Relaxed structures: HgZnSnSe2S2

In HgZnSnSe2S2, every Zn atom was replaced by Mg or Cd. Each began in the structure of HgZnSnSe2S2, and the atoms and the lattice relaxed within its symmetry.

HgCdSnSe2S2 (C2), held on the lattice of HgZnSnSe2S2, relaxed in PBEsol (Quantum ESPRESSO):
{"group": "C2", "cell": {"a": 7.948, "b": 10.877, "c": 5.669, "beta": 133.97}, "sites": [["Cd", "2a", 0, 0.5031, 0], ["Hg", "2a", 0, 0.0023, 0], ["S", "4c", 0.2403, 0.1438, 0.9777], ["Se", "4c", 0.214, 0.3541, 0.4978], ["Sn", "2b", 0, 0.7487, 0.5]]}
